Computed properties of NaIH6 (R-3m)

NaIH6 was derived from AgIF6 (R-3) by replacing Ag by Na, then replacing F by H.

PBEsol: plane-wave DFT (GPAW), gave the structure
HSE06: hybrid DFT (our DFT code), relaxed for itself
PET-MAD-S 1.6+D3(BJ): machine-learned potential, relaxed for itself

Computing times, on virtual CPUs of a shared AMD EPYC server
Method | k-points | One run
PBEsol (GPAW) | 6×6×6 | not given
r2SCAN (our DFT code) | 6×6×6 | 9.9 s on 1 CPU
r2SCAN-L (VASP) | 6×6×6 | not given
r2SCAN0+SOC (our DFT code) | 3×3×3 | 88 s on 2 CPUs
HSE06 (our DFT code) | 3×3×3 | 21 s on 1 CPU
RPA@r2SCAN (VASP) | n/a | not given
PET-MAD-S 1.6+D3(BJ) | n/a | under 1 s on 1 CPU
One run is the wall time to compute the 8-atom cell from scratch, at fixed geometry with those k-points, plus any analysis of its bands, orbitals and charges, which differs between methods. Semilocal runs correct the energies, forces and stresses of r2SCAN0+SOC (our DFT code) and HSE06 (our DFT code) for a coarse k-mesh, and a single run's time leaves them out. The RPA's time for a cell covers about twenty starts of its program, on the primitive cell and several k-meshes, which count as one run.

The relaxed crystal lies within 0.1 Å of the higher symmetry Fm-3m. In a test of crystals so near a higher symmetry, about one in twenty had stopped over 1 meV per atom short of its minimum. Spin-orbit coupling is left out of the properties listed below, though the crystal holds I. The formation energy's elemental references include the I2 molecule. The HSE06 k-mesh is coarse, which can put its gap about 0.05 eV off.

The crystal is trigonal (R-3m). Its primitive cell in POSCAR format:
NaIH6
1.0
2.9615 1.7098 4.9012
-2.9615 1.7098 4.9012
0 -3.4196 4.9012
H Na I
6 1 1
Direct
0.7271 0.274 0.274
0.2729 0.726 0.726
0.274 0.274 0.7271
0.726 0.726 0.2729
0.274 0.7271 0.274
0.726 0.2729 0.726
0 0 0
0.5 0.5 0.5

Na has 6 H at 2.31 Å.

Property | PBEsol | HSE06 | PET-MAD-S 1.6+D3(BJ)
Band gap (eV) | 0.55 | 1.04 | n/a
Formation energy (eV/atom) | 0.683 | 0.825 | 0.811
Volume per atom (Å³) | 18.61 | 19.00 | 17.92
Bulk modulus (GPa) | n/a | 10 | n/a
Harmonic-mean hole mass (m_e) | 0.51 | 0.52 | n/a

In PBEsol the gap is indirect; the conduction edge is mainly I p and Na s. AFQMC in our DFT code has no result, as its walk didn't settle on one state with a clear sign.

At 0 K, PBEsol finds it unstable, with imaginary vibration at the zone centre (down to 59i cm⁻¹), though HSE06 finds no imaginary vibration at the zone centre. In PBEsol it is unstable against its elements. The RPA's numerical error is about 5 meV per atom in a crystal with a clear gap and 15 in one without, or at times three times that, so it doesn't resolve smaller differences. In RPA@r2SCAN (VASP), at the PBEsol geometry and so with some strain energy, this crystal's formation energy from the elements is 0.872 eV/atom.